Relaxed structures: Rh3P2

In Rh3P2, every Rh atom was replaced by Ni or Ir. Each began in the structure of Rh3P2, and the atoms and the lattice relaxed within its symmetry.

Rh3P2 (P-4m2), relaxed in r2SCAN:
{"group": "P-4m2", "cell": {"a": 3.345, "c": 6.204}, "sites": [["P", "2g", 0, 0.5, 0.744], ["Rh", "1a", 0, 0, 0], ["Rh", "2g", 0, 0.5, 0.3684]]}

Rh3P2 (P-4m2), relaxed in PBEsol:
{"group": "P-4m2", "cell": {"a": 3.314, "c": 6.208}, "sites": [["P", "2g", 0, 0.5, 0.7444], ["Rh", "1a", 0, 0, 0], ["Rh", "2g", 0, 0.5, 0.3684]]}

Rh3P2 (P-4m2), relaxed in r2SCAN+rVV10:
{"group": "P-4m2", "cell": {"a": 3.333, "c": 6.2}, "sites": [["P", "2g", 0, 0.5, 0.7442], ["Rh", "1a", 0, 0, 0], ["Rh", "2g", 0, 0.5, 0.3683]]}

Rh3P2 (P-4m2), relaxed in HSE06:
{"group": "P-4m2", "cell": {"a": 3.309, "c": 6.21}, "sites": [["P", "2g", 0, 0.5, 0.7434], ["Rh", "1a", 0, 0, 0], ["Rh", "2g", 0, 0.5, 0.3686]]}

Ni3P2 (P-4m2), relaxed in PBEsol:
{"group": "P-4m2", "cell": {"a": 3.195, "c": 5.808}, "sites": [["Ni", "1a", 0, 0, 0], ["Ni", "2g", 0, 0.5, 0.3665], ["P", "2g", 0, 0.5, 0.7446]]}

Ni3P2 (P-4m2), relaxed in r2SCAN+rVV10:
{"group": "P-4m2", "cell": {"a": 3.216, "c": 5.774}, "sites": [["Ni", "1a", 0, 0, 0], ["Ni", "2g", 0, 0.5, 0.3637], ["P", "2g", 0, 0.5, 0.7444]]}

Ni3P2 (P-4m2), relaxed in HSE06:
{"group": "P-4m2", "cell": {"a": 3.173, "c": 5.89}, "sites": [["Ni", "1a", 0, 0, 0], ["Ni", "2g", 0, 0.5, 0.3663], ["P", "2g", 0, 0.5, 0.7441]]}

Ir3P2 (P-4m2), unstable to distortion according to a learned potential, relaxed in r2SCAN:
{"group": "P-4m2", "cell": {"a": 3.452, "c": 6.041}, "sites": [["Ir", "1a", 0, 0, 0], ["Ir", "2g", 0, 0.5, 0.3702], ["P", "2g", 0, 0.5, 0.7473]]}

Ir3P2 (P-4m2), unstable to distortion according to a learned potential, relaxed in PBEsol:
{"group": "P-4m2", "cell": {"a": 3.428, "c": 6.049}, "sites": [["Ir", "1a", 0, 0, 0], ["Ir", "2g", 0, 0.5, 0.3696], ["P", "2g", 0, 0.5, 0.747]]}

Ir3P2 (P-4m2), unstable to distortion according to a learned potential, relaxed in r2SCAN+rVV10:
{"group": "P-4m2", "cell": {"a": 3.439, "c": 6.039}, "sites": [["Ir", "1a", 0, 0, 0], ["Ir", "2g", 0, 0.5, 0.3699], ["P", "2g", 0, 0.5, 0.7472]]}

Ir3P2 (P-4m2), unstable to distortion according to a learned potential, relaxed in HSE06:
{"group": "P-4m2", "cell": {"a": 3.422, "c": 6.05}, "sites": [["Ir", "1a", 0, 0, 0], ["Ir", "2g", 0, 0.5, 0.3707], ["P", "2g", 0, 0.5, 0.7467]]}

Ni3P2 (P-4m2), held on the lattice of Rh3P2, relaxed in r2SCAN:
{"group": "P-4m2", "cell": {"a": 3.345, "c": 6.205}, "sites": [["Ni", "1a", 0, 0, 0], ["Ni", "2g", 0, 0.5, 0.3769], ["P", "2g", 0, 0.5, 0.7423]]}

Ni3P2 (P-4m2), held on the lattice of Rh3P2, relaxed in PBEsol:
{"group": "P-4m2", "cell": {"a": 3.315, "c": 6.208}, "sites": [["Ni", "1a", 0, 0, 0], ["Ni", "2g", 0, 0.5, 0.3776], ["P", "2g", 0, 0.5, 0.7427]]}

Ni3P2 (P-4m2), held on the lattice of Rh3P2, relaxed in r2SCAN+rVV10:
{"group": "P-4m2", "cell": {"a": 3.332, "c": 6.201}, "sites": [["Ni", "1a", 0, 0, 0], ["Ni", "2g", 0, 0.5, 0.3765], ["P", "2g", 0, 0.5, 0.7424]]}

Ni3P2 (P-4m2), held on the lattice of Rh3P2, relaxed in HSE06:
{"group": "P-4m2", "cell": {"a": 3.309, "c": 6.21}, "sites": [["Ni", "1a", 0, 0, 0], ["Ni", "2g", 0, 0.5, 0.3711], ["P", "2g", 0, 0.5, 0.7412]]}
